Relaxed structures from a DFT study of P on Nb's site in Nb2O5 (C2/c)

They can include metastable forms and reference structures, such as a clean host or a free molecule. Learned potentials proposed many of the starting structures, and made any amorphous part.

A periodic cell (Nb19O50P, charge -2), relaxed in HSE06:
70
Lattice="6.3972 -7.3394 0.0298 -7.8231 -2.4465 5.3619 -4.9713 -7.3394 -5.4214" pbc="T T T"
O 1.072 -13.879 -4.169
Nb -0.79 -13.469 -4.088
P -3.868 -5.822 -4.087
Nb -3.543 -11.032 -4.04
O -1.72 -15.026 -3.404
O -1.727 -10.167 -3.415
O 2.099 -11.926 -2.968
O -4.192 -9.535 -2.846
O -7.141 -10.046 -2.653
O -0.754 -12.52 -2.582
O -0.767 -7.636 -2.589
O -3.245 -11.946 -1.993
O 3.16 -9.503 -1.994
O -3.219 -7.072 -1.768
O -6.022 -12.752 -1.415
Nb -1.463 -11.007 -1.374
Nb 2.155 -11.02 -1.359
O 0.377 -10.383 -1.381
Nb -7.819 -8.537 -1.405
O -6.035 -7.884 -1.414
Nb -1.468 -6.145 -1.384
Nb -4.267 -13.493 -1.278
Nb -4.233 -8.539 -1.33
Nb 2.157 -6.088 -1.334
O 0.383 -5.509 -1.295
O -8.772 -11.94 -0.837
O -2.448 -14.382 -0.653
O -2.429 -9.482 -0.683
O 3.956 -7.017 -0.68
O -2.442 -4.57 -0.719
O -4.905 -5.185 -0.189
O -5.131 -14.824 -0.057
O -4.938 -10.063 -0.129
O 1.474 -7.623 -0.096
O 1.451 -2.791 -0.145
O -7.92 -14.369 0.072
O -1.384 -11.953 0.103
O -7.785 -9.527 0.06
O -1.454 -2.177 0.1
O -1.411 -7.082 0.163
O -10.177 -10.37 0.448
O -3.966 -2.802 0.626
O -3.914 -12.566 0.691
O -3.948 -7.71 0.722
O 2.433 -5.25 0.702
O -6.739 -11.7 1.254
Nb -8.62 -11.05 1.257
Nb -4.994 -11.064 1.346
O -0.345 -9.26 1.338
Nb -2.165 -8.597 1.32
O -6.716 -6.798 1.291
Nb -8.549 -6.157 1.33
O -0.364 -4.342 1.338
Nb -2.157 -3.718 1.294
Nb 1.435 -8.625 1.371
Nb -4.971 -6.13 1.354
O -3.157 -10.113 2.016
O -3.106 -5.249 1.954
O -9.303 -7.58 2.139
O -5.672 -9.576 2.569
O 0.755 -7.135 2.645
O -5.587 -4.679 2.55
O -2.127 -7.637 2.817
O -8.512 -5.07 2.775
O -4.652 -7.044 3.335
O -4.641 -2.129 3.338
Nb -2.833 -10.974 4.002
Nb -2.83 -6.094 3.989
O -1.043 -10.334 4.057
Nb -5.64 -3.62 4.074

A periodic cell (Nb19O50P, charge +1, net moment 1 μB), relaxed in HSE06:
70
Lattice="6.3972 -7.3394 0.0298 -7.8231 -2.4465 5.3619 -4.9713 -7.3394 -5.4214" pbc="T T T"
O 1.137 -13.995 -4.277
Nb -0.777 -13.46 -4.123
Nb -3.481 -10.966 -4.056
O -1.716 -15.003 -3.394
O -1.731 -10.09 -3.432
O -3.742 -5.19 -3.24
O -4.216 -9.553 -2.842
O -0.719 -12.514 -2.636
O -7.154 -10.04 -2.628
O -0.744 -7.615 -2.578
O -3.206 -11.919 -1.999
O 3.134 -9.562 -2.026
O -3.182 -7.155 -1.752
O 0.44 -10.472 -1.457
O -6.056 -12.742 -1.39
Nb -1.462 -11.008 -1.362
Nb -7.842 -8.506 -1.408
O -6.064 -7.91 -1.366
Nb -1.501 -6.155 -1.356
Nb -4.279 -13.393 -1.291
Nb -4.246 -8.572 -1.331
Nb 2.13 -6.075 -1.344
O 0.354 -5.508 -1.307
Nb 2.192 -10.886 -1.03
O -2.469 -14.349 -0.691
O -8.906 -11.824 -0.721
O -2.427 -9.509 -0.655
O 3.941 -7.02 -0.697
O -2.45 -4.581 -0.664
O -5.072 -15.005 -0.324
O -4.915 -5.262 -0.223
O -4.959 -10.105 -0.126
O 1.461 -7.605 -0.105
O 1.453 -2.661 -0.122
O -7.898 -14.335 0.059
O -1.399 -11.967 0.101
O -7.945 -9.521 0.086
O -1.499 -2.21 0.118
O -1.433 -7.077 0.198
O -4.029 -2.792 0.622
O -3.956 -12.601 0.651
O -10.683 -9.791 0.699
O -3.979 -7.736 0.734
O 2.475 -5.22 0.691
P -11.624 -8.594 0.841
O -6.765 -11.706 1.342
Nb -8.473 -11.027 1.294
O -6.736 -6.793 1.328
Nb -8.551 -6.172 1.325
Nb -4.95 -6.189 1.321
Nb -2.051 -3.732 1.345
Nb -4.924 -11.039 1.375
O -0.357 -9.244 1.371
Nb -2.156 -8.579 1.351
O -0.305 -4.359 1.383
Nb 1.358 -8.445 1.452
O -3.193 -10.138 2.018
O -3.175 -5.205 1.983
O -9.417 -7.605 2.101
O -5.679 -4.591 2.502
O -5.681 -9.556 2.556
O 0.729 -6.998 2.559
O -2.192 -7.59 2.831
O -8.554 -5.092 2.759
O -4.68 -2.092 3.325
O -4.687 -6.973 3.354
Nb -2.848 -10.985 4.014
O -1.095 -10.335 4.022
Nb -2.904 -6.037 3.996
Nb -5.672 -3.622 3.966

A periodic cell (Nb19O50P, charge +4), relaxed in DD-RSH-CAM:
70
Lattice="6.3972 -7.3394 0.0298 -7.8231 -2.4465 5.3619 -4.9713 -7.3394 -5.4214" pbc="T T T"
Nb -0.753 -13.487 -4.091
Nb -3.474 -11.007 -4.118
O -5.344 -7.103 -4.136
P -3.872 -6.909 -3.83
O -1.728 -10.091 -3.414
O -1.772 -14.955 -3.342
O -3.081 -4.652 -3.199
O -4.254 -9.582 -2.832
O -0.672 -12.462 -2.672
O -0.887 -7.504 -2.667
O -7.176 -10.026 -2.63
O -3.56 -7.026 -2.334
O -3.175 -11.855 -2.094
O 3.154 -9.505 -2.054
Nb -1.331 -10.835 -1.5
O 0.483 -10.389 -1.45
Nb -7.924 -8.523 -1.444
O -6.135 -7.983 -1.351
Nb -1.323 -6.067 -1.389
Nb -4.135 -13.202 -1.334
O -6.007 -12.873 -1.288
Nb -4.382 -8.726 -1.29
Nb 2.236 -6.089 -1.339
O 0.388 -5.452 -1.305
Nb 2.277 -10.82 -0.948
O -2.435 -9.454 -0.77
O -2.575 -14.33 -0.662
O -8.87 -11.893 -0.689
O 3.937 -7.036 -0.691
O -2.457 -4.559 -0.674
O -4.993 -10.134 -0.157
O -4.905 -5.171 -0.204
O 1.452 -2.739 -0.18
O 1.446 -7.534 -0.054
O -7.818 -14.49 0.028
O -1.416 -11.895 -0.015
O -1.519 -7.091 0.031
O -8.042 -9.513 0.065
O -1.492 -2.247 0.063
O -3.959 -12.535 0.596
O -3.975 -7.687 0.57
O -10.705 -10.126 0.69
O 2.508 -5.217 0.691
O -4.008 -2.717 0.654
O -5.154 -15.122 1.182
Nb -8.5 -11 1.23
Nb -8.38 -5.926 1.151
O -0.401 -9.184 1.309
Nb -2.187 -8.575 1.291
O -6.713 -6.732 1.277
Nb -4.88 -6.139 1.294
O -6.78 -11.627 1.368
Nb -4.943 -11.046 1.427
O -0.293 -4.361 1.407
Nb -2.026 -3.721 1.366
Nb 1.299 -8.382 1.482
O -3.218 -10.09 1.974
O -3.144 -5.201 1.981
O -9.57 -7.438 2.101
O -5.642 -4.625 2.497
O -5.669 -9.543 2.564
O -2.198 -7.559 2.74
O 0.687 -7.037 2.679
O -8.531 -5.02 2.661
O -4.649 -7.016 3.327
O -4.708 -2.112 3.332
Nb -2.819 -10.981 4.01
O -1.069 -10.364 3.997
Nb -2.842 -6.103 4.019
Nb -5.669 -3.673 3.96

A periodic cell (Nb19O50P, charge +3, net moment 1 μB), relaxed in DD-RSH-CAM:
70
Lattice="6.3972 -7.3394 0.0298 -7.8231 -2.4465 5.3619 -4.9713 -7.3394 -5.4214" pbc="T T T"
O 1.216 -13.924 -4.203
Nb -0.794 -13.427 -4.102
Nb -3.497 -10.953 -4.035
O -1.707 -10.084 -3.369
O -3.217 -5.319 -3.408
O -1.709 -14.975 -3.342
O -4.185 -9.527 -2.824
O -0.852 -7.517 -2.652
O -0.707 -12.486 -2.627
O -7.148 -10.038 -2.597
O -3.193 -11.884 -1.986
O 3.113 -9.605 -2.008
O -3.214 -7.11 -1.707
Nb -1.406 -10.849 -1.489
O -6.073 -12.747 -1.39
O 0.433 -10.429 -1.409
Nb -7.856 -8.479 -1.433
O -6.072 -7.932 -1.355
Nb -4.285 -13.288 -1.296
Nb -4.259 -8.554 -1.314
Nb 2.109 -6.1 -1.309
O 0.326 -5.551 -1.336
Nb -1.502 -6.214 -1.22
Nb 2.205 -10.845 -0.896
O -2.478 -14.322 -0.661
O -8.913 -11.838 -0.693
O -2.383 -9.478 -0.675
O 3.98 -7.077 -0.661
O -2.484 -4.608 -0.665
O -5.127 -15.016 -0.403
O -4.915 -5.23 -0.167
O -4.916 -10.084 -0.091
O 1.484 -7.592 -0.065
O 1.474 -2.682 -0.099
O -7.897 -14.349 0.07
O -1.367 -11.856 0.108
O -7.975 -9.507 0.063
O -1.513 -2.281 0.121
O -1.403 -7.084 0.283
O -10.688 -9.861 0.515
O -3.988 -12.602 0.621
P -11.633 -8.705 0.619
O -3.951 -7.74 0.749
O 2.496 -5.219 0.718
O -4.021 -2.76 0.7
Nb -8.384 -5.895 1.093
Nb -8.462 -10.966 1.246
O -6.739 -6.787 1.298
Nb -4.926 -6.199 1.347
O -6.782 -11.645 1.367
Nb -4.933 -11.019 1.398
O -0.376 -9.208 1.412
Nb -2.187 -8.624 1.42
O -0.293 -4.349 1.419
Nb -2.04 -3.733 1.404
Nb 1.317 -8.389 1.518
O -9.767 -7.672 1.935
O -3.195 -10.175 2.043
O -3.17 -5.217 2.006
O -5.667 -4.645 2.505
O -5.657 -9.574 2.597
O 0.741 -6.956 2.578
O -8.617 -5.177 2.699
O -2.214 -7.616 2.861
O -4.687 -2.103 3.314
O -4.691 -7.005 3.377
Nb -5.667 -3.656 3.947
Nb -2.876 -11.043 4.038
O -1.11 -10.435 4.016
Nb -2.921 -6.065 4.013

A periodic cell (Nb19O50P, charge +2), relaxed in DD-RSH-CAM:
70
Lattice="6.3972 -7.3394 0.0298 -7.8231 -2.4465 5.3619 -4.9713 -7.3394 -5.4214" pbc="T T T"
O 1.254 -13.86 -4.175
Nb -0.736 -13.436 -4.104
Nb -3.469 -10.969 -4.035
O -1.694 -14.971 -3.374
O -1.717 -10.089 -3.378
O -3.241 -5.211 -3.399
O -4.196 -9.554 -2.811
O -0.726 -12.484 -2.635
O -7.154 -10.04 -2.625
O -0.81 -7.569 -2.624
O -3.206 -11.908 -1.985
O 3.126 -9.576 -2.003
O -3.212 -7.144 -1.729
O -6.067 -12.763 -1.385
Nb -1.446 -10.947 -1.397
O 0.423 -10.472 -1.394
Nb -7.855 -8.502 -1.417
O -6.074 -7.94 -1.356
O 0.322 -5.543 -1.352
Nb -4.283 -13.349 -1.281
Nb -4.263 -8.575 -1.317
Nb -1.527 -6.196 -1.301
Nb 2.105 -6.078 -1.304
Nb 2.196 -10.85 -0.936
O -2.482 -14.351 -0.69
O -8.903 -11.839 -0.705
O 3.98 -7.037 -0.653
O -2.487 -4.595 -0.661
O -2.409 -9.503 -0.65
O -5.075 -15.042 -0.414
O -4.919 -5.236 -0.163
O -4.935 -10.084 -0.078
O 1.48 -7.589 -0.074
O 1.485 -2.666 -0.084
O -7.899 -14.344 0.061
O -1.452 -11.959 0.099
O -7.963 -9.523 0.068
O -1.514 -2.248 0.115
O -1.44 -7.08 0.219
O -3.99 -12.599 0.642
O -10.651 -9.836 0.587
P -11.539 -8.616 0.741
O 2.495 -5.217 0.703
O -4.022 -2.762 0.676
O -3.975 -7.726 0.751
Nb -8.488 -6.044 1.226
Nb -8.481 -11.005 1.275
O -6.764 -6.776 1.324
Nb -4.94 -6.19 1.349
O -6.776 -11.656 1.367
Nb -4.938 -11.026 1.405
O -0.367 -9.191 1.404
Nb -2.176 -8.602 1.39
O -0.291 -4.338 1.397
Nb -2.036 -3.737 1.375
Nb 1.341 -8.39 1.503
O -3.183 -10.153 2.044
O -9.654 -7.606 2.026
O -3.175 -5.211 2
O -5.67 -4.62 2.53
O -5.645 -9.568 2.611
O 0.746 -6.955 2.56
O -8.585 -5.133 2.729
O -2.215 -7.594 2.838
O -4.681 -2.098 3.31
O -4.697 -6.991 3.373
Nb -2.872 -10.996 4.041
O -1.106 -10.411 4.033
Nb -2.912 -6.054 4.003
Nb -5.667 -3.635 3.974

A periodic cell (Nb19O50P, charge +1, net moment 1 μB), relaxed in DD-RSH-CAM:
70
Lattice="6.3972 -7.3394 0.0298 -7.8231 -2.4465 5.3619 -4.9713 -7.3394 -5.4214" pbc="T T T"
Nb -0.517 -13.526 -4.051
Nb -3.494 -11.046 -4.079
O -5.11 -6.669 -3.903
P -3.487 -6.163 -3.741
O -1.664 -14.998 -3.391
O -1.743 -10.083 -3.384
O 2.303 -12.12 -2.852
O -4.236 -9.531 -2.802
O -0.752 -12.481 -2.64
O -7.169 -10.05 -2.644
O -0.745 -7.586 -2.588
O -3.29 -6.925 -2.218
O -3.265 -11.918 -2.065
O 3.148 -9.512 -2.018
Nb -4.175 -13.396 -1.352
Nb -1.417 -10.986 -1.39
Nb 2.207 -11.045 -1.367
O 0.397 -10.446 -1.383
Nb -7.852 -8.563 -1.432
Nb -4.235 -8.528 -1.384
O -6.052 -7.964 -1.368
Nb -1.378 -6.061 -1.419
O 0.389 -5.462 -1.351
O -6.027 -12.916 -1.308
Nb 2.21 -6.084 -1.285
O -2.509 -14.389 -0.677
O -8.855 -11.886 -0.677
O -2.456 -9.464 -0.73
O -2.438 -4.572 -0.702
O 4.002 -7.016 -0.626
O -4.936 -10.047 -0.142
O 1.497 -7.571 -0.076
O -4.911 -5.164 -0.125
O 1.479 -2.61 -0.059
O -1.539 -7.103 0.017
O -7.86 -14.453 0.062
O -1.518 -12.006 0.051
O -7.934 -9.54 0.058
O -1.462 -2.195 0.078
O -4.995 -15.075 0.227
O -3.982 -7.651 0.642
O -3.954 -2.78 0.604
O -3.978 -12.578 0.655
O 2.432 -5.182 0.671
O -10.581 -9.778 0.789
Nb -8.514 -11.026 1.304
Nb -4.917 -11.001 1.335
O -0.338 -9.159 1.314
Nb -2.14 -8.571 1.296
O -6.781 -6.731 1.308
Nb -8.595 -6.196 1.279
Nb -4.953 -6.149 1.343
O -0.355 -4.288 1.34
Nb -2.152 -3.711 1.306
O -6.765 -11.618 1.356
Nb 1.486 -8.594 1.366
O -3.165 -10.117 1.969
O -9.649 -7.745 2.005
O -3.167 -5.209 2.021
O -5.6 -9.54 2.613
O -5.662 -4.614 2.606
O 0.775 -7.12 2.656
O -8.618 -5.189 2.726
O -2.196 -7.576 2.752
O -4.661 -2.124 3.346
O -4.654 -7.004 3.362
Nb -2.883 -11 4.002
O -1.108 -10.375 3.983
Nb -2.881 -6.078 4.032
Nb -5.704 -3.614 4.042

A periodic cell (Nb19O50P), relaxed in DD-RSH-CAM:
70
Lattice="6.3972 -7.3394 0.0298 -7.8231 -2.4465 5.3619 -4.9713 -7.3394 -5.4214" pbc="T T T"
O 1.025 -13.902 -4.256
P -3.947 -5.954 -4.336
Nb -0.857 -13.457 -4.133
Nb -3.556 -10.973 -4.021
O -1.741 -15.025 -3.38
O -1.702 -10.092 -3.428
O 2.378 -12.327 -3.028
O -4.191 -9.551 -2.811
O -7.199 -10.042 -2.666
O -0.785 -12.529 -2.643
O -0.747 -7.642 -2.6
O -3.228 -11.929 -2.03
O 3.149 -9.637 -2.032
O -3.201 -7.129 -1.74
Nb 2.225 -11.187 -1.476
O 0.471 -10.554 -1.508
O -6.074 -12.768 -1.438
Nb -1.438 -11.011 -1.393
Nb -7.868 -8.534 -1.394
O -6.081 -7.981 -1.352
Nb -1.446 -6.184 -1.404
Nb -4.274 -13.456 -1.336
Nb -4.225 -8.559 -1.312
Nb 2.163 -6.098 -1.35
O 0.389 -5.563 -1.272
O -2.475 -14.377 -0.664
O -8.89 -11.831 -0.692
O -2.419 -9.509 -0.661
O 3.927 -7.027 -0.696
O -2.429 -4.626 -0.722
O -4.863 -5.224 -0.197
O -5.171 -14.8 -0.112
O -4.936 -10.099 -0.122
O 1.493 -7.625 -0.082
O -7.95 -14.334 0.029
O 1.478 -2.595 -0.047
O -1.37 -11.961 0.054
O -7.984 -9.566 0.081
O -1.485 -2.19 0.087
O -1.412 -7.098 0.17
O -3.969 -2.828 0.576
O -3.899 -12.558 0.668
O -3.966 -7.726 0.716
O 2.432 -5.205 0.682
O -10.81 -9.535 0.905
O -6.704 -11.726 1.349
Nb -8.404 -11.101 1.297
Nb 1.481 -8.65 1.341
Nb -2.102 -8.556 1.318
O -6.69 -6.741 1.297
Nb -8.532 -6.157 1.324
Nb -4.925 -6.183 1.32
O -0.36 -4.265 1.317
Nb -2.182 -3.684 1.284
Nb -4.846 -11.031 1.363
O -0.33 -9.235 1.354
O -3.181 -10.112 2.013
O -3.188 -5.203 1.994
O -9.218 -7.567 2.154
O -5.677 -4.599 2.548
O -5.664 -9.59 2.574
O 0.757 -7.109 2.637
O -8.529 -5.037 2.742
O -2.189 -7.588 2.798
O -4.687 -6.995 3.326
O -4.68 -2.132 3.354
Nb -2.828 -10.993 4
O -1.085 -10.33 4.044
Nb -2.886 -6.042 3.982
Nb -5.681 -3.641 3.993

A periodic cell (Nb19O50P, charge -1, net moment 1 μB), relaxed in DD-RSH-CAM:
70
Lattice="6.3972 -7.3394 0.0298 -7.8231 -2.4465 5.3619 -4.9713 -7.3394 -5.4214" pbc="T T T"
O 1.104 -13.899 -4.087
Nb -0.832 -13.458 -4.095
P 2.382 -13.027 -4.014
Nb -3.536 -11.001 -4.041
O -1.72 -15.003 -3.403
O -1.725 -10.16 -3.411
O 2.128 -11.949 -2.928
O -4.184 -9.546 -2.838
O -7.155 -10.034 -2.683
O -0.772 -12.508 -2.608
O -0.783 -7.623 -2.621
O -3.242 -11.953 -2.003
O 3.149 -9.515 -1.999
O -3.235 -7.068 -1.835
O -5.999 -12.84 -1.378
Nb -1.445 -10.998 -1.376
O 0.408 -10.412 -1.383
Nb -7.818 -8.552 -1.416
O -6.036 -7.92 -1.415
Nb -1.476 -6.155 -1.407
Nb -4.212 -13.453 -1.293
Nb 2.18 -10.965 -1.25
Nb -4.23 -8.53 -1.344
Nb 2.157 -6.107 -1.338
O 0.381 -5.55 -1.321
O -8.762 -11.967 -0.815
O -2.464 -14.394 -0.654
O -2.421 -9.491 -0.699
O 3.966 -7.037 -0.67
O -2.448 -4.58 -0.707
O -4.912 -10.049 -0.121
O 1.488 -7.609 -0.07
O -4.901 -5.176 -0.148
O 1.463 -2.785 -0.138
O -5.087 -14.884 0.009
O -7.79 -9.538 0.033
O -7.898 -14.416 0.057
O -1.414 -11.965 0.071
O -1.434 -7.088 0.117
O -1.466 -2.199 0.073
O -10.173 -10.352 0.448
O -3.976 -2.799 0.591
O -3.919 -12.564 0.675
O -3.942 -7.696 0.701
O 2.449 -5.244 0.704
O -6.733 -11.666 1.249
Nb -8.623 -11.044 1.245
Nb -4.992 -11.054 1.336
O -0.349 -9.217 1.322
Nb -2.193 -8.589 1.31
O -6.723 -6.762 1.299
Nb -8.561 -6.167 1.332
Nb -2.133 -3.729 1.294
Nb 1.408 -8.598 1.39
Nb -4.973 -6.125 1.372
O -0.35 -4.322 1.351
O -3.151 -10.103 2.018
O -3.095 -5.238 1.972
O -9.362 -7.574 2.108
O -5.652 -9.588 2.579
O -5.568 -4.684 2.579
O 0.771 -7.138 2.664
O -2.138 -7.626 2.789
O -8.537 -5.069 2.752
O -4.647 -7.065 3.338
O -4.64 -2.138 3.319
Nb -2.822 -10.983 3.998
Nb -2.832 -6.112 3.994
O -7.431 -3.028 4.033
Nb -5.633 -3.616 4.078

A periodic cell (Nb19O50P, charge -2), relaxed in DD-RSH-CAM:
70
Lattice="6.3972 -7.3394 0.0298 -7.8231 -2.4465 5.3619 -4.9713 -7.3394 -5.4214" pbc="T T T"
O 1.054 -13.828 -4.163
Nb -0.807 -13.455 -4.097
P -3.889 -5.8 -4.077
Nb -3.543 -11.021 -4.035
O -1.722 -15.012 -3.395
O -1.728 -10.158 -3.414
O 2.107 -11.925 -2.949
O -4.179 -9.547 -2.825
O -7.157 -10.037 -2.678
O -0.775 -12.508 -2.603
O -0.793 -7.625 -2.621
O -3.247 -11.954 -1.996
O 3.16 -9.514 -1.997
O -3.223 -7.095 -1.752
O -6.023 -12.79 -1.418
Nb -1.465 -11.012 -1.382
O 0.378 -10.415 -1.381
Nb -7.824 -8.545 -1.41
O -6.037 -7.924 -1.408
Nb -1.48 -6.158 -1.397
Nb -4.263 -13.495 -1.268
Nb 2.159 -11.023 -1.347
Nb -4.231 -8.554 -1.318
Nb 2.157 -6.097 -1.329
O 0.381 -5.558 -1.299
O -8.765 -11.957 -0.837
O -2.426 -9.495 -0.677
O 3.956 -7.028 -0.674
O -2.447 -4.584 -0.719
O -2.451 -14.395 -0.643
O -4.892 -5.177 -0.169
O -4.92 -10.058 -0.104
O 1.491 -7.614 -0.071
O 1.463 -2.787 -0.129
O -5.128 -14.799 -0.026
O -7.938 -14.378 0.046
O -7.792 -9.54 0.036
O -1.397 -11.96 0.08
O -1.418 -7.087 0.143
O -1.469 -2.187 0.076
O -10.156 -10.383 0.425
O -3.969 -2.79 0.62
O -3.909 -12.554 0.687
O -3.947 -7.704 0.721
O 2.429 -5.24 0.697
Nb -8.615 -11.055 1.246
O -6.729 -11.672 1.256
O -0.343 -9.223 1.341
Nb -2.166 -8.589 1.31
O -6.711 -6.759 1.288
Nb -8.547 -6.145 1.329
O -0.366 -4.303 1.336
Nb -2.163 -3.711 1.285
Nb -4.985 -11.061 1.358
Nb 1.439 -8.618 1.383
Nb -4.963 -6.124 1.359
O -3.152 -10.099 2.024
O -3.102 -5.239 1.955
O -9.282 -7.552 2.153
O -5.657 -9.589 2.59
O -5.569 -4.69 2.564
O 0.768 -7.144 2.673
O -2.139 -7.629 2.795
O -8.521 -5.048 2.753
O -4.657 -7.059 3.326
O -4.642 -2.142 3.332
Nb -2.831 -10.977 3.996
Nb -2.834 -6.103 3.977
O -7.434 -3.029 4.036
Nb -5.633 -3.633 4.072

A periodic cell (Nb19O50P, charge +1, net moment 1 μB), relaxed in DD-RSH-CAM:
70
Lattice="6.3972 -7.3394 0.0298 -7.8231 -2.4465 5.3619 -4.9713 -7.3394 -5.4214" pbc="T T T"
O 1.113 -13.978 -4.316
Nb -0.802 -13.446 -4.135
Nb -3.47 -10.946 -4.041
O -1.715 -14.985 -3.37
O -1.721 -10.088 -3.433
O -3.776 -5.244 -3.277
O -4.197 -9.56 -2.82
O -0.722 -12.498 -2.659
O -7.161 -10.031 -2.652
O -0.781 -7.602 -2.622
O -3.203 -11.926 -1.997
O 3.13 -9.572 -2.024
O -3.199 -7.163 -1.748
O -6.053 -12.765 -1.39
Nb -1.455 -11.017 -1.364
O 0.444 -10.487 -1.434
Nb -7.849 -8.513 -1.413
O -6.067 -7.958 -1.35
Nb -1.516 -6.161 -1.383
Nb -4.276 -13.382 -1.275
Nb -4.238 -8.582 -1.313
Nb 2.126 -6.084 -1.337
O 0.351 -5.556 -1.308
Nb 2.193 -10.86 -0.987
O -2.47 -14.367 -0.678
O -8.9 -11.838 -0.713
O 3.941 -7.036 -0.69
O -2.466 -4.591 -0.668
O -2.423 -9.52 -0.65
O -5.088 -15.006 -0.344
O -4.904 -5.233 -0.181
O -4.934 -10.104 -0.099
O 1.479 -7.59 -0.075
O 1.469 -2.652 -0.1
O -7.909 -14.341 0.035
O -1.406 -11.978 0.079
O -7.969 -9.551 0.061
O -1.508 -2.231 0.097
O -1.444 -7.079 0.169
O -3.957 -12.603 0.648
O -10.723 -9.784 0.642
O -4.031 -2.763 0.635
O -3.977 -7.726 0.726
O 2.476 -5.211 0.688
P -11.66 -8.613 0.784
Nb -8.441 -11.044 1.282
Nb -2.159 -8.558 1.333
O -6.722 -6.765 1.334
Nb -8.548 -6.176 1.332
Nb -4.948 -6.183 1.337
Nb -2.041 -3.729 1.341
O -6.74 -11.686 1.361
Nb -4.892 -11.03 1.396
O -0.363 -9.199 1.377
O -0.296 -4.326 1.39
Nb 1.352 -8.42 1.478
O -3.19 -10.123 2.026
O -3.165 -5.194 1.996
O -9.381 -7.58 2.116
O -5.664 -4.597 2.53
O -5.669 -9.57 2.58
O 0.742 -6.989 2.58
O -8.567 -5.07 2.739
O -2.201 -7.577 2.806
O -4.688 -6.985 3.349
O -4.68 -2.099 3.315
Nb -2.841 -10.994 4.013
O -1.091 -10.368 4.024
Nb -2.902 -6.049 3.983
Nb -5.661 -3.624 3.979

A periodic cell (Nb19O50P, charge +1, atomic moments summing to 0.9 μB), relaxed in r2SCAN:
70
Lattice="6.3972 -7.3394 0.0298 -7.8231 -2.4465 5.3619 -4.9713 -7.3394 -5.4214" pbc="T T T"
O 1.177 -14.053 -4.296
Nb -0.737 -13.472 -4.104
Nb -3.505 -10.979 -4.073
O -1.704 -15.044 -3.407
O -1.753 -10.112 -3.424
O -3.754 -5.196 -3.271
O -4.269 -9.518 -2.925
O -0.681 -12.534 -2.562
O -7.115 -10.061 -2.538
O -0.696 -7.643 -2.49
O -3.212 -11.903 -2.003
O 3.152 -9.541 -2.035
O -3.179 -7.099 -1.77
O 0.424 -10.385 -1.477
O -6.069 -12.659 -1.385
Nb -4.26 -8.552 -1.355
Nb -7.826 -8.5 -1.398
O -6.048 -7.799 -1.378
Nb -4.299 -13.383 -1.289
Nb -1.449 -11.003 -1.346
Nb -1.482 -6.142 -1.347
Nb 2.118 -6.069 -1.35
O 0.352 -5.394 -1.287
Nb 2.189 -10.895 -1.049
O -2.479 -14.329 -0.692
O -8.922 -11.795 -0.699
O -2.445 -9.481 -0.655
O 3.941 -6.992 -0.711
O -2.443 -4.548 -0.657
O -5.094 -15.04 -0.353
O -4.949 -5.28 -0.316
O -5 -10.118 -0.21
O 1.447 -7.646 -0.198
O 1.403 -2.68 -0.195
O -7.863 -14.313 0.144
O -1.376 -11.964 0.173
O -7.905 -9.494 0.157
O -1.467 -2.182 0.189
O -1.393 -7.076 0.264
O -4.016 -2.814 0.648
O -3.964 -12.631 0.656
O -10.647 -9.783 0.676
O -3.975 -7.753 0.739
O 2.485 -5.253 0.702
P -11.607 -8.601 0.835
O -6.774 -11.792 1.349
Nb -8.478 -11.03 1.308
O -6.746 -6.891 1.327
Nb -8.544 -6.185 1.325
Nb -4.966 -6.177 1.299
Nb -4.949 -11.029 1.354
O -0.346 -9.353 1.353
Nb -2.132 -8.587 1.36
Nb 1.35 -8.449 1.433
O -0.312 -4.458 1.398
Nb -2.05 -3.733 1.364
O -3.199 -10.167 2.005
O -3.192 -5.224 1.976
O -9.455 -7.666 2.091
O -5.698 -4.59 2.445
O -5.73 -9.53 2.481
O 0.691 -6.98 2.495
O -8.513 -5.13 2.821
O -2.173 -7.601 2.9
O -4.666 -2.067 3.328
O -4.686 -6.948 3.365
Nb -2.845 -10.983 4.022
O -1.097 -10.236 3.999
Nb -2.908 -6.039 4.016
Nb -5.693 -3.604 3.963
